Relaxed structures: HHgOF

In HHgOF, one O atom in 8 was replaced by N, S or Br. All runs used one cell of 32 atoms, in which the atoms and the lattice relaxed.

HHgOF (P212121), relaxed in vdW-DF3-opt2 (Quantum ESPRESSO):
{"group": "P2_12_12_1", "cell": {"a": 4.966, "b": 6.05, "c": 6.919}, "sites": [["F", "4a", 0.1081, 0.3951, 0.6066], ["H", "4a", 0.1436, 0.4926, 0.105], ["Hg", "4a", 0.2465, 0.0051, 0.1418], ["O", "4a", 0.0386, 0.9028, 0.3918]]}

N substituting for O in HHgOF (P212121), 1 in 8, spin-polarized, relaxed in r2SCAN+D3(BJ) (our DFT code):
32
Lattice="-5.126 5.9003 0.0335 -4.8208 -5.6524 0.0224 4.9327 -0.1175 6.8936" pbc="T T T"
O -5.005 -3.333 0.812
H -4.095 -2.877 0.758
F -2.779 -2.293 0.789
O -5.143 2.413 0.814
H -4.267 2.909 0.798
F -2.937 3.638 0.877
Hg -3.869 0.014 1.004
Hg -8.733 0.261 0.962
Hg -1.054 -2.825 2.524
Hg -1.152 3.086 2.553
N -4.947 -0.569 2.674
O 0.068 -0.512 2.656
H -5.817 -0.001 2.699
H -0.722 0.094 2.683
F -7.211 0.868 2.723
F -2.018 1.05 2.685
H -3.047 -2.798 4.232
H -3.188 3.043 4.214
O -2.177 -2.3 4.264
F 0.397 2.24 4.281
F -4.534 2.407 4.28
O -2.337 3.59 4.284
Hg -3.884 -0.06 4.372
Hg 1.19 -0.089 4.423
Hg -1.176 -2.937 5.991
H -1.917 0.078 6.042
O -2.788 0.59 6.024
Hg -1.321 2.851 5.996
F -0.579 -0.544 6.066
O 2.183 0.458 6.224
F -0.729 5.232 6.247
H 3.057 -0.048 6.253

N substituting for O in HHgOF (P212121), 1 in 8, spin-polarized, relaxed in rVV10 (our DFT code):
32
Lattice="-5.0969 5.9994 0.0339 -4.8507 -5.7971 0.018 4.9368 -0.0919 7.0223" pbc="T T T"
O -4.972 -3.472 0.829
H -4.086 -2.958 0.763
F -2.775 -2.278 0.802
O -5.106 2.411 0.849
H -4.245 2.951 0.825
F -2.909 3.739 0.896
Hg -3.857 0.044 1.014
Hg -8.74 0.234 0.963
Hg -1.091 -2.862 2.584
Hg -1.131 3.163 2.603
N -4.944 -0.593 2.717
O 0.028 -0.558 2.696
H -0.753 0.081 2.728
F -7.221 0.892 2.746
F -2.032 1.078 2.713
H -5.816 -0.011 2.751
H -3.122 -2.874 4.326
H -3.228 3.101 4.29
O -2.268 -2.329 4.362
Hg -3.84 -0.068 4.44
F 0.354 2.228 4.383
F -4.573 2.393 4.37
O -2.392 3.687 4.365
Hg 1.22 -0.106 4.49
Hg -1.214 -3.029 6.111
O -2.712 0.624 6.128
Hg -1.334 2.889 6.116
F -0.519 -0.64 6.165
H -1.856 0.068 6.154
O 2.252 0.523 6.328
F -0.646 5.266 6.336
H 3.108 -0.03 6.361

N substituting for O in HHgOF (P212121), 1 in 8, spin-polarized, relaxed in r2SCAN+rVV10 (our DFT code):
32
Lattice="-5.1098 5.8606 0.0361 -4.815 -5.6226 0.0202 4.9216 -0.1098 6.8864" pbc="T T T"
H -4.087 -2.868 0.748
O -4.995 -3.33 0.805
F -2.772 -2.284 0.777
O -5.122 2.384 0.811
H -4.248 2.887 0.792
F -2.921 3.621 0.873
Hg -3.859 0.018 1.01
Hg -8.711 0.264 0.967
Hg -1.054 -2.796 2.512
Hg -1.146 3.07 2.547
N -4.942 -0.569 2.674
O 0.066 -0.516 2.659
H -5.81 0.004 2.701
H -0.723 0.092 2.689
F -7.202 0.87 2.73
F -2.023 1.045 2.688
H -3.051 -2.78 4.218
H -3.186 3.028 4.205
O -2.186 -2.272 4.253
F 0.391 2.214 4.273
F -4.53 2.394 4.273
O -2.337 3.58 4.276
Hg -3.876 -0.066 4.373
Hg 1.196 -0.103 4.426
Hg -1.183 -2.926 5.977
H -1.907 0.079 6.038
O -2.776 0.597 6.018
Hg -1.315 2.823 5.984
F -0.571 -0.541 6.063
O 2.188 0.467 6.226
H 3.06 -0.044 6.259
F -0.713 5.193 6.252

S substituting for O in HHgOF (P212121), 1 in 8, relaxed in r2SCAN+D3(BJ) (our DFT code):
32
Lattice="-4.8541 6.0385 0.1168 -5.0285 -6.1803 -0.0099 4.8651 0.1439 6.9048" pbc="T T T"
O -5.086 -3.882 0.738
H -4.245 -3.327 0.733
F -2.948 -2.503 0.782
Hg -3.716 -0.061 0.934
O -5.029 2.511 0.901
H -4.142 2.982 0.857
F -2.786 3.689 0.909
Hg -8.697 -0.168 0.996
Hg -1.199 -2.761 2.506
Hg -1.122 2.957 2.581
F -2.321 -5.044 2.676
S -5.011 -0.757 2.74
O 0.166 -0.581 2.672
H -0.686 -0.017 2.693
F -1.931 0.714 2.734
H -6.345 0.389 2.772
H -3.184 -3.011 4.224
O -2.354 -2.449 4.288
F 0.512 2.345 4.294
F -4.483 2.374 4.295
H -3.153 3.082 4.341
O -2.296 3.608 4.351
Hg 1.158 -0.052 4.458
Hg -3.697 -0.007 4.522
Hg -1.309 -3.108 5.978
F -0.534 -0.702 6.076
O 2.234 0.641 6.133
Hg -1.24 3.085 6.064
H -1.806 0.057 6.235
H 3.112 0.132 6.166
O -2.658 0.6 6.25
F -0.456 5.476 6.301

S substituting for O in HHgOF (P212121), 1 in 8, relaxed in rVV10 (our DFT code):
32
Lattice="-4.8868 6.1067 0.1113 -5.0514 -6.2413 -0.0128 4.8998 0.1381 7.0455" pbc="T T T"
H -4.239 -3.356 0.748
O -5.074 -3.937 0.753
F -2.93 -2.494 0.833
Hg -3.723 -0.018 0.932
O -5.023 2.474 0.913
H -4.15 2.991 0.864
F -2.79 3.764 0.94
Hg -8.765 -0.143 0.984
Hg -1.191 -2.798 2.567
Hg -1.13 3.026 2.647
F -2.348 -5.11 2.708
O 0.117 -0.609 2.712
H -0.717 -0.008 2.738
S -5.043 -0.755 2.771
H -6.383 0.385 2.806
F -1.975 0.789 2.763
H -3.228 -3.054 4.328
O -2.404 -2.464 4.395
F 0.474 2.335 4.396
F -4.538 2.372 4.377
H -3.209 3.135 4.444
Hg 1.175 -0.081 4.539
O -2.364 3.7 4.471
Hg -3.685 -0.023 4.595
Hg -1.319 -3.162 6.109
F -0.495 -0.743 6.2
O 2.303 0.681 6.236
Hg -1.261 3.088 6.198
H -1.775 0.059 6.349
H 3.167 0.133 6.27
O -2.619 0.633 6.35
F -0.423 5.491 6.383

S substituting for O in HHgOF (P212121), 1 in 8, relaxed in r2SCAN+rVV10 (our DFT code):
32
Lattice="-4.828 5.9897 0.1239 -5.0132 -6.1399 -0.0122 4.8412 0.153 6.8953" pbc="T T T"
O -5.056 -3.879 0.724
H -4.222 -3.315 0.718
F -2.934 -2.473 0.778
H -4.12 2.938 0.845
Hg -3.706 -0.039 0.946
O -5.003 2.462 0.894
F -2.765 3.653 0.905
Hg -8.649 -0.173 1.005
Hg -1.197 -2.716 2.488
Hg -1.107 2.945 2.574
F -2.343 -4.974 2.685
S -5.014 -0.747 2.742
O 0.167 -0.586 2.676
H -0.678 -0.012 2.701
F -1.929 0.721 2.744
H -6.342 0.408 2.784
H -3.188 -2.983 4.212
O -2.364 -2.413 4.279
F -4.482 2.346 4.273
F 0.497 2.316 4.291
H -3.158 3.062 4.328
O -2.306 3.599 4.346
Hg 1.171 -0.07 4.468
Hg -3.682 -0.021 4.527
Hg -1.314 -3.098 5.959
F -0.517 -0.707 6.075
O 2.24 0.661 6.141
Hg -1.245 3.049 6.051
H -1.783 0.059 6.23
H 3.112 0.143 6.182
O -2.633 0.606 6.245
F -0.437 5.423 6.31

Br substituting for O in HHgOF (P212121), 1 in 8, relaxed in r2SCAN+D3(BJ) (our DFT code):
32
Lattice="-4.6121 5.9275 0.0912 -5.0562 -6.2933 -0.0364 4.7954 0.2572 7.0668" pbc="T T T"
O -5.019 -3.985 0.824
Hg -3.545 0.025 0.772
H -3.959 2.759 0.823
H -4.231 -3.385 0.865
F -2.861 -2.297 0.903
Hg -8.521 -0.404 0.92
O -4.792 2.209 0.907
F -2.647 3.58 0.936
F -2.645 -4.694 2.542
Hg -1.121 -2.64 2.577
Br -5.167 -0.841 2.714
O 0.188 -0.616 2.741
F -2.087 0.497 2.694
H -6.502 0.633 2.665
Hg -1.157 2.738 2.694
H -0.662 -0.088 2.761
H -3.204 -2.988 4.354
O -2.414 -2.382 4.434
F -4.434 2.018 4.35
F 0.494 2.356 4.435
Hg 1.285 -0.042 4.513
H -3.118 2.896 4.478
O -2.282 3.438 4.475
Hg -3.425 -0.172 4.64
Hg -1.325 -3.122 6.142
H 3.292 0.204 6.133
O 2.483 0.793 6.076
F -0.292 -0.781 6.223
Hg -1.174 2.933 6.237
F -0.059 5.253 6.265
H -1.591 0.051 6.444
O -2.42 0.61 6.444

Br substituting for O in HHgOF (P212121), 1 in 8, relaxed in rVV10 (our DFT code):
32
Lattice="-4.6861 5.997 0.0631 -5.1062 -6.3428 -0.0343 4.8774 0.2281 7.2269" pbc="T T T"
O -5.057 -4.03 0.841
Hg -3.567 0.025 0.77
H -3.987 2.814 0.824
H -4.262 -3.413 0.873
F -2.892 -2.353 0.919
Hg -8.659 -0.354 0.895
O -4.816 2.238 0.906
F -2.666 3.674 0.928
F -2.659 -4.812 2.624
Hg -1.123 -2.721 2.643
F -2.118 0.55 2.735
H -6.573 0.578 2.722
Hg -1.183 2.801 2.74
Br -5.182 -0.852 2.765
O 0.15 -0.649 2.78
H -0.698 -0.097 2.804
H -3.249 -3.037 4.441
O -2.447 -2.425 4.517
F -4.474 2.049 4.459
F 0.486 2.344 4.52
Hg 1.275 -0.083 4.609
H -3.165 2.96 4.572
O -2.33 3.53 4.567
Hg -3.42 -0.17 4.733
H 3.351 0.191 6.243
O 2.537 0.796 6.195
Hg -1.33 -3.191 6.275
F -0.279 -0.838 6.372
Hg -1.173 2.958 6.358
F -0.062 5.295 6.36
H -1.568 0.045 6.575
O -2.39 0.637 6.56

Br substituting for O in HHgOF (P212121), 1 in 8, relaxed in vdW-DF3-opt2 (Quantum ESPRESSO):
32
Lattice="-4.6703 6.0448 0.0852 -5.0858 -6.3912 -0.0404 4.8464 0.247 7.1123" pbc="T T T"
O -5.072 -4.011 0.818
Hg -3.561 0.026 0.775
H -4.003 2.868 0.827
H -4.248 -3.39 0.854
F -2.986 -2.414 0.88
Hg -8.611 -0.377 0.945
O -4.874 2.311 0.904
F -2.734 3.645 0.909
F -2.592 -4.86 2.58
Hg -1.163 -2.728 2.586
Br -5.117 -0.841 2.739
F -2.058 0.505 2.716
H -6.466 0.577 2.698
Hg -1.157 2.814 2.684
O 0.176 -0.633 2.762
H -0.712 -0.098 2.775
H -3.23 -3.055 4.383
F -4.398 2.102 4.373
F 0.59 2.48 4.444
O -2.396 -2.433 4.451
Hg 1.256 -0.027 4.526
H -3.128 2.92 4.47
O -2.258 3.48 4.472
Hg -3.435 -0.164 4.69
O 2.458 0.774 6.102
Hg -1.313 -3.16 6.17
H 3.307 0.173 6.157
F -0.355 -0.741 6.293
Hg -1.174 2.997 6.256
F -0.144 5.408 6.308
H -1.604 0.041 6.503
O -2.467 0.614 6.503

Br substituting for O in HHgOF (P212121), 1 in 8, relaxed in r2SCAN+rVV10 (our DFT code):
32
Lattice="-4.5755 5.9093 0.0853 -5.027 -6.2823 -0.0443 4.7729 0.2615 7.0643" pbc="T T T"
O -4.977 -3.986 0.818
Hg -3.532 0.036 0.765
H -3.924 2.743 0.812
H -4.193 -3.378 0.861
F -2.841 -2.272 0.899
Hg -8.445 -0.407 0.905
O -4.753 2.187 0.903
F -2.623 3.568 0.93
F -2.652 -4.64 2.524
Hg -1.102 -2.614 2.571
H -6.475 0.665 2.646
Br -5.174 -0.842 2.702
O 0.206 -0.61 2.743
F -2.076 0.486 2.684
Hg -1.143 2.72 2.693
H -0.643 -0.08 2.765
H -3.193 -2.982 4.345
F -4.416 1.982 4.33
O -2.405 -2.371 4.424
F 0.493 2.342 4.448
Hg 1.315 -0.043 4.513
H -3.113 2.877 4.465
O -2.28 3.424 4.463
Hg -3.402 -0.19 4.625
Hg -1.312 -3.123 6.131
H 3.305 0.207 6.142
O 2.504 0.806 6.075
F -0.266 -0.8 6.205
Hg -1.172 2.917 6.232
F -0.03 5.209 6.27
H -1.551 0.05 6.417
O -2.377 0.615 6.422
